Relaxed structures: Sr3NbTi2O9

Biaxial strain was applied to Sr3NbTi2O9 in the (001) plane. Positive strain is tensile. The atoms and the rest of the lattice relaxed, so that the only stress is the imposed one.

Sr3NbTi2O9 (P4/mmm), -1.5% biaxial strain in the (001) plane, relaxed in PBE (VASP):
{"group": "P4/mmm", "cell": {"a": 3.928, "c": 12.069}, "sites": [["Nb", "1d", 0.5, 0.5, 0.5], ["O", "1c", 0.5, 0.5, 0], ["O", "2e", 0, 0.5, 0.5], ["O", "2h", 0.5, 0.5, 0.3327], ["O", "4i", 0, 0.5, 0.1663], ["Sr", "1a", 0, 0, 0], ["Sr", "2g", 0, 0, 0.3192], ["Ti", "2h", 0.5, 0.5, 0.1627]]}

Sr3NbTi2O9 (P4/mmm), -3% biaxial strain in the (001) plane, relaxed in PBE (VASP):
{"group": "P4/mmm", "cell": {"a": 3.868, "c": 12.192}, "sites": [["Nb", "1d", 0.5, 0.5, 0.5], ["O", "1c", 0.5, 0.5, 0], ["O", "2e", 0, 0.5, 0.5], ["O", "2h", 0.5, 0.5, 0.3329], ["O", "4i", 0, 0.5, 0.1662], ["Sr", "1a", 0, 0, 0], ["Sr", "2g", 0, 0, 0.319], ["Ti", "2h", 0.5, 0.5, 0.1624]]}

Sr3NbTi2O9 (P4/mmm), -4.5% biaxial strain in the (001) plane, relaxed in PBE (VASP):
{"group": "P4/mmm", "cell": {"a": 3.808, "c": 12.327}, "sites": [["Nb", "1d", 0.5, 0.5, 0.5], ["O", "1c", 0.5, 0.5, 0], ["O", "2e", 0, 0.5, 0.5], ["O", "2h", 0.5, 0.5, 0.3331], ["O", "4i", 0, 0.5, 0.1661], ["Sr", "1a", 0, 0, 0], ["Sr", "2g", 0, 0, 0.3189], ["Ti", "2h", 0.5, 0.5, 0.1621]]}

Sr3NbTi2O9 (P4/mmm), -4.5% biaxial strain in the (001) plane, other dimensions held, relaxed in PBE (VASP):
{"group": "P4/mmm", "cell": {"a": 3.808, "c": 11.961}, "sites": [["Nb", "1d", 0.5, 0.5, 0.5], ["O", "1c", 0.5, 0.5, 0], ["O", "2e", 0, 0.5, 0.5], ["O", "2h", 0.5, 0.5, 0.3319], ["O", "4i", 0, 0.5, 0.1662], ["Sr", "1a", 0, 0, 0], ["Sr", "2g", 0, 0, 0.3202], ["Ti", "2h", 0.5, 0.5, 0.1628]]}
